Cd5HgS5Se (P3m1)

The starting structure is that of CdS (P6_3mc), with 1/6 of the S replaced by Se and 1/6 of the Cd replaced by Hg in one ordered arrangement.

We optimised the atoms and lattice with plane-wave PBEsol in VASP, keeping the symmetry. We then ran the hybrid HSE06@PBE (GPAW) on the result. For comparison we relaxed it with the machine-learned potential PET-OMAD-S.

Computing times, on virtual CPUs of a shared server
Method | k-points | One run
PBEsol (VASP) | 7×7×1 | not given
LAK (VASP) | 7×7×1 | not given
HSE06@PBE (GPAW) | 4×4×1 | 97 s on 4 CPUs
PET-OMAD-S | n/a | under 1 s on 1 CPU
One run is the wall time to compute the 12-atom cell from scratch, at fixed geometry with those k-points, plus any analysis of its bands, orbitals and charges, which differs between methods.

Spin-orbit coupling is left out of the properties listed below, though the crystal holds Hg. The formation energy's elemental references include the S8 molecule.

The crystal is trigonal (P3m1). Its primitive cell in extended XYZ format, in Å:
12
Lattice="2.0825 -3.6069 0 -4.1649 0 0 0 0 -20.3558" pbc="T T T"
S 0 -2.405 -14.387
S -2.082 -1.202 -17.72
S 0 -2.405 -7.717
S -2.082 -1.202 -11.052
S 0 -2.405 -0.759
Se -2.082 -1.202 -4.275
Cd 0 -2.405 -16.922
Cd 0 -2.405 -10.25
Cd -2.082 -1.202 -13.585
Cd 0 -2.405 -3.286
Cd -2.082 -1.202 -6.915
Hg -2.082 -1.202 -20.273

At 0 K, PET-OMAD-S finds no imaginary vibration in a supercell of 48 atoms.

Property | Method and value
Band gap (eV) | PBEsol gives 0.41, HSE06@PBE gives 1.35
Formation energy (eV/atom) | PBEsol gives −0.531, PET-OMAD-S gives −0.545
Volume per atom (Å³) | PBEsol gives 25.48, PET-OMAD-S gives 25.39
Bulk modulus (GPa) | PET-OMAD-S gives 58
Harmonic-mean electron mass (m_e) | PBEsol gives 0.072

In PBEsol the gap is direct; the valence edge is mainly Se p and S p; the conduction edge is mainly S s, Cd s and Hg s.